Relaxed structures from a DFT study of B on Zn's site in ZnSe (F-43m)

They can include metastable forms, forms that only their symmetry keeps from distorting, and reference structures, such as a clean host or a free molecule. Many lattices were held, and may come from another functional.

A supercell with the defect (1 B, 32 Se and 31 Zn atoms, charge +1), relaxed in r2SCAN:
64
Lattice="0 11.3337 0 -11.3337 0 0 0 0 11.3337" pbc="T T T"
Zn -2.797 2.794 0.042
Zn -5.668 5.665 0.001
Zn -0.002 5.666 0.001
Zn -8.539 8.537 0.042
Zn -5.668 11.332 0.001
B -0.001 11.332 0.001
Se -10.098 1.235 1.232
Se -1.233 10.101 1.232
Se -4.256 1.417 1.414
Se -7.116 4.218 1.399
Se -1.414 4.26 1.413
Se -9.917 7.078 1.414
Se -4.215 7.119 1.398
Se -7.074 9.92 1.414
Zn -2.797 0.039 2.796
Zn -5.68 2.837 2.84
Zn -0.041 2.794 2.796
Zn -8.497 5.654 2.839
Zn -2.839 5.678 2.84
Zn -11.295 8.537 2.796
Zn -5.656 8.494 2.839
Zn -8.54 11.293 2.796
Se -7.116 1.401 4.215
Se -9.932 4.217 4.215
Se -4.248 4.251 4.248
Se -7.083 7.086 4.248
Se -1.398 7.119 4.215
Se -4.215 9.935 4.214
Se -1.414 1.417 4.256
Se -9.917 9.92 4.256
Zn -8.498 2.836 5.656
Zn -2.839 2.836 5.68
Zn -5.668 5.666 5.668
Zn -0.001 5.665 5.668
Zn -8.498 8.495 5.68
Zn -2.839 8.494 5.656
Zn -5.668 11.332 5.668
Zn -0.002 11.332 5.668
Se -9.918 1.416 7.075
Se -4.215 1.401 7.116
Se -1.399 4.218 7.116
Se -7.083 4.251 7.083
Se -9.932 7.119 7.116
Se -4.248 7.086 7.083
Se -7.116 9.935 7.116
Se -1.414 9.92 7.074
Zn -8.54 0.039 8.54
Zn -11.295 2.794 8.54
Zn -5.656 2.836 8.497
Zn -8.498 5.677 8.498
Zn -2.839 5.654 8.497
Zn -5.68 8.495 8.497
Zn -0.041 8.537 8.539
Zn -2.796 11.293 8.54
Se -7.075 1.416 9.917
Se -4.215 4.218 9.932
Se -9.918 4.259 9.918
Se -7.116 7.119 9.932
Se -1.414 7.078 9.917
Se -4.256 9.921 9.917
Se -1.233 1.235 10.098
Se -10.098 10.101 10.098
Zn -8.54 2.794 11.295
Zn -2.797 8.537 11.295

A supercell with the defect (1 B, 108 Se and 107 Zn atoms, charge +1), relaxed in r2SCAN:
216
Lattice="0 17.0006 0 -17.0006 0 0 0 0 17.0006" pbc="T T T"
Zn -11.312 0 0
Zn -5.689 0 0
B 0.001 0.001 -0.001
Zn -8.5 2.835 0
Zn -2.792 2.792 0.044
Zn -11.357 5.642 0.002
Zn -5.643 5.642 -0.002
Zn 0 5.689 0
Zn -14.165 8.5 0
Zn -8.5 8.5 0
Zn -2.835 8.5 0
Zn 0 11.311 0
Zn -5.643 11.358 0.002
Zn -14.208 14.208 0.044
Zn -8.5 14.165 0
Se -15.769 1.231 1.231
Se -1.23 15.77 1.23
Se -9.914 1.419 1.418
Se -4.259 1.412 1.412
Se -12.801 4.199 1.402
Se -7.08 4.248 1.413
Se -1.412 4.259 1.412
Se -15.582 7.086 1.418
Se -9.929 7.071 1.409
Se -4.248 7.081 1.413
Se -12.752 9.92 1.413
Se -7.071 9.93 1.409
Se -1.419 9.914 1.418
Se -15.589 12.742 1.412
Se -9.92 12.753 1.413
Se -4.199 12.801 1.402
Se -12.741 15.589 1.412
Se -7.086 15.582 1.418
Zn -8.5 0 2.835
Zn -2.792 0.043 2.792
Zn -11.345 2.827 2.827
Zn -5.675 2.841 2.841
Zn -0.045 2.792 2.792
Zn -14.174 5.655 2.827
Zn -8.504 5.667 2.83
Zn -2.841 5.675 2.841
Zn -11.334 8.497 2.83
Zn -5.667 8.504 2.83
Zn 0 8.5 2.835
Zn -14.16 11.325 2.841
Zn -8.497 11.333 2.83
Zn -2.828 11.345 2.827
Zn -16.957 14.208 2.792
Zn -11.326 14.16 2.841
Zn -5.656 14.173 2.828
Zn -14.208 16.956 2.793
Se -12.801 1.402 4.199
Se -7.081 1.414 4.248
Se -15.598 4.199 4.199
Se -9.925 4.242 4.242
Se -4.25 4.25 4.249
Se -12.759 7.075 4.242
Se -7.084 7.084 4.246
Se -1.414 7.081 4.248
Se -15.587 9.92 4.248
Se -9.917 9.917 4.246
Se -4.242 9.926 4.242
Se -12.751 12.751 4.249
Se -7.075 12.759 4.242
Se -1.402 12.801 4.199
Se -9.92 15.587 4.248
Se -4.199 15.598 4.199
Se -1.412 1.412 4.259
Se -15.589 15.588 4.259
Zn -11.357 0.002 5.643
Zn -5.643 -0.002 5.643
Zn 0.001 5.642 5.643
Zn -0.002 11.357 5.643
Zn 0 0 5.69
Zn -14.174 2.827 5.656
Zn -8.504 2.83 5.667
Zn -2.841 2.841 5.675
Zn -11.337 5.664 5.664
Zn -5.67 5.669 5.67
Zn -14.171 8.497 5.667
Zn -8.501 8.5 5.667
Zn -2.83 8.503 5.668
Zn -11.332 11.331 5.669
Zn -5.664 11.336 5.665
Zn -14.16 14.159 5.675
Zn -8.497 14.17 5.667
Zn -2.828 14.173 5.656
Se -15.582 1.418 7.086
Se -9.929 1.409 7.071
Se -4.248 1.414 7.08
Se -12.759 4.242 7.075
Se -7.084 4.246 7.084
Se -1.414 4.248 7.08
Se -15.592 7.071 7.071
Se -9.92 7.081 7.081
Se -4.246 7.084 7.084
Se -12.755 9.917 7.084
Se -7.081 9.92 7.081
Se -1.409 9.929 7.071
Se -15.587 12.752 7.08
Se -9.917 12.755 7.084
Se -4.242 12.759 7.075
Se -12.752 15.587 7.08
Se -7.071 15.592 7.071
Se -1.419 15.582 7.087
Zn -14.165 0 8.5
Zn -8.5 0 8.5
Zn -2.836 0 8.5
Zn -11.334 2.83 8.497
Zn -5.667 2.83 8.504
Zn 0 2.835 8.5
Zn -14.171 5.667 8.497
Zn -8.5 5.667 8.5
Zn -2.83 5.667 8.504
Zn -11.334 8.5 8.5
Zn -5.667 8.5 8.501
Zn 0 8.5 8.5
Zn -14.171 11.333 8.504
Zn -8.501 11.334 8.501
Zn -2.83 11.333 8.497
Zn -11.334 14.171 8.504
Zn -5.668 14.171 8.497
Zn 0 14.165 8.5
Se -12.752 1.414 9.92
Se -7.071 1.409 9.93
Se -1.418 1.419 9.914
Se -15.587 4.248 9.92
Se -9.917 4.246 9.916
Se -4.242 4.242 9.926
Se -12.755 7.084 9.916
Se -7.081 7.081 9.919
Se -1.408 7.071 9.93
Se -15.592 9.93 9.929
Se -9.92 9.92 9.919
Se -4.246 9.917 9.917
Se -12.759 12.759 9.926
Se -7.084 12.755 9.917
Se -1.413 12.752 9.92
Se -15.582 15.582 9.914
Se -9.929 15.592 9.929
Se -4.248 15.587 9.92
Zn 0 0 11.311
Zn -14.159 2.841 11.325
Zn -8.497 2.83 11.333
Zn -2.827 2.827 11.345
Zn -11.331 5.67 11.331
Zn -5.664 5.664 11.337
Zn -14.171 8.504 11.333
Zn -8.5 8.5 11.334
Zn -2.83 8.497 11.334
Zn -11.337 11.337 11.337
Zn -5.67 11.331 11.331
Zn -14.174 14.174 11.345
Zn -8.504 14.171 11.333
Zn -2.841 14.159 11.325
Zn -11.357 -0.001 11.358
Zn -5.643 0.002 11.358
Zn -0.001 5.643 11.358
Zn 0.002 11.357 11.358
Se -15.588 1.413 12.741
Se -1.412 15.589 12.74
Se -9.92 1.414 12.753
Se -4.199 1.402 12.801
Se -7.075 4.242 12.759
Se -1.402 4.199 12.801
Se -12.75 4.25 12.75
Se -15.587 7.081 12.753
Se -9.917 7.084 12.754
Se -4.242 7.075 12.759
Se -12.759 9.926 12.759
Se -7.084 9.917 12.754
Se -1.414 9.92 12.753
Se -15.598 12.802 12.801
Se -9.925 12.759 12.759
Se -4.25 12.751 12.751
Se -12.801 15.599 12.801
Se -7.08 15.587 12.753
Zn -14.208 0.044 14.208
Zn -8.5 0 14.166
Zn -16.957 2.792 14.208
Zn -11.326 2.841 14.16
Zn -5.656 2.827 14.174
Zn -14.16 5.675 14.16
Zn -8.497 5.667 14.171
Zn -2.828 5.655 14.174
Zn -11.334 8.504 14.171
Zn -5.667 8.497 14.171
Zn 0 8.5 14.166
Zn -14.174 11.345 14.174
Zn -8.504 11.333 14.171
Zn -2.841 11.325 14.16
Zn -11.345 14.173 14.173
Zn -5.675 14.16 14.16
Zn -0.045 14.208 14.208
Zn -2.792 16.956 14.208
Se -12.741 1.413 15.588
Se -7.086 1.418 15.582
Se -9.92 4.248 15.587
Se -4.199 4.199 15.598
Se -15.588 4.259 15.588
Se -12.752 7.081 15.587
Se -7.071 7.071 15.592
Se -1.418 7.086 15.582
Se -15.582 9.914 15.582
Se -9.929 9.929 15.592
Se -4.248 9.92 15.587
Se -1.412 12.741 15.589
Se -12.801 12.801 15.598
Se -7.08 12.752 15.587
Se -9.914 15.582 15.582
Se -4.259 15.588 15.589
Se -1.231 1.231 15.769
Se -15.769 15.769 15.769
Zn -14.209 2.792 16.957
Zn -11.357 11.357 16.999
Zn -2.792 14.208 16.957

A supercell with the defect (1 B, 32 Se and 31 Zn atoms, charge +1), relaxed in HSE06 with r2SCAN's correction to the forces for the k-mesh:
64
Lattice="0 11.401 0 -11.401 0 0 0 0 11.401" pbc="T T T"
Zn -5.702 -0.001 0.001
Zn -2.811 2.809 0.045
Zn -5.702 5.699 0.001
Zn -0.002 5.701 0.001
Zn -8.592 8.59 0.045
B -0.001 11.4 0.001
Se -10.171 1.23 1.228
Se -1.228 10.173 1.228
Se -4.282 1.425 1.422
Se -7.16 4.241 1.405
Se -1.422 4.285 1.422
Se -9.976 7.12 1.422
Se -4.238 7.163 1.405
Se -7.117 9.979 1.422
Zn -2.811 0.043 2.811
Zn -0.045 2.809 2.811
Zn -11.358 8.59 2.811
Zn -8.592 11.356 2.811
Zn -5.715 2.853 2.855
Zn -8.548 5.686 2.855
Zn -2.855 5.713 2.855
Zn -5.688 8.545 2.855
Se -7.16 1.408 4.239
Se -9.993 4.241 4.239
Se -1.405 7.162 4.238
Se -4.238 9.996 4.238
Se -1.422 1.425 4.281
Se -4.273 4.276 4.273
Se -7.126 7.128 4.273
Se -9.977 9.979 4.282
Zn -0.002 -0.001 5.701
Zn -8.548 2.853 5.688
Zn -2.855 2.853 5.715
Zn -5.702 5.699 5.702
Zn -0.002 5.699 5.702
Zn -8.548 8.546 5.715
Zn -2.855 8.545 5.688
Zn -5.701 11.399 5.701
Se -9.977 1.424 7.117
Se -7.126 4.275 7.126
Se -4.273 7.128 7.126
Se -1.422 9.979 7.117
Se -4.239 1.408 7.16
Se -1.405 4.241 7.161
Se -9.994 7.162 7.16
Se -7.16 9.996 7.16
Zn -5.688 2.853 8.548
Zn -8.548 5.713 8.548
Zn -2.855 5.686 8.548
Zn -5.715 8.546 8.548
Zn -8.592 0.043 8.592
Zn -11.358 2.808 8.593
Zn -0.045 8.59 8.592
Zn -2.811 11.356 8.592
Se -7.117 1.424 9.977
Se -4.238 4.241 9.993
Se -9.977 4.285 9.977
Se -1.422 7.12 9.976
Se -7.16 7.162 9.993
Se -4.282 9.979 9.977
Se -1.228 1.23 10.171
Se -10.171 10.173 10.171
Zn -8.593 2.809 11.358
Zn -2.811 8.59 11.358

A supercell with the defect (1 B, 32 Se and 31 Zn atoms, charge +1), relaxed in PBEsol with r2SCAN's correction to the forces for the k-mesh:
64
Lattice="0 11.2805 0 -11.2805 0 0 0 0 11.2805" pbc="T T T"
Zn -5.642 -0.001 0.001
B 0 0 0
Zn -2.78 2.778 0.041
Zn -5.642 5.638 0.001
Zn -0.001 5.64 0.001
Zn -8.502 8.5 0.041
Se -10.049 1.231 1.228
Se -1.226 10.054 1.226
Se -4.238 1.41 1.408
Se -7.083 4.197 1.391
Se -1.407 4.241 1.407
Se -9.871 7.043 1.408
Se -4.195 7.086 1.39
Se -7.04 9.873 1.407
Zn -2.781 0.037 2.78
Zn -5.655 2.823 2.826
Zn -0.041 2.778 2.78
Zn -8.458 5.625 2.826
Zn -2.826 5.652 2.826
Zn -11.244 8.5 2.781
Zn -5.628 8.454 2.826
Zn -8.502 11.24 2.781
Se -7.083 1.393 4.195
Se -1.408 1.41 4.237
Se -9.887 4.197 4.195
Se -4.228 4.231 4.228
Se -7.05 7.053 4.228
Se -1.39 7.086 4.195
Se -9.871 9.873 4.238
Se -4.195 9.89 4.194
Zn -0.001 -0.001 5.642
Zn -8.457 2.824 5.627
Zn -5.642 5.639 5.641
Zn -0.002 5.638 5.642
Zn -2.826 8.454 5.628
Zn -5.642 11.278 5.642
Zn -2.826 2.823 5.655
Zn -8.458 8.454 5.655
Se -9.87 1.411 7.04
Se -7.049 4.231 7.05
Se -1.407 9.874 7.039
Se -4.195 1.393 7.083
Se -1.391 4.197 7.084
Se -9.888 7.086 7.083
Se -4.228 7.053 7.05
Se -7.083 9.889 7.083
Zn -8.502 0.037 8.502
Zn -11.244 2.778 8.503
Zn -5.627 2.824 8.457
Zn -2.826 5.625 8.458
Zn -8.457 5.653 8.457
Zn -5.655 8.455 8.458
Zn -0.041 8.5 8.502
Zn -2.781 11.24 8.502
Se -7.04 1.411 9.87
Se -9.87 4.241 9.87
Se -4.194 4.197 9.887
Se -1.408 7.043 9.871
Se -7.083 7.086 9.887
Se -4.238 9.873 9.871
Se -1.228 1.231 10.05
Se -10.05 10.052 10.05
Zn -8.502 2.779 11.244
Zn -2.781 8.5 11.243
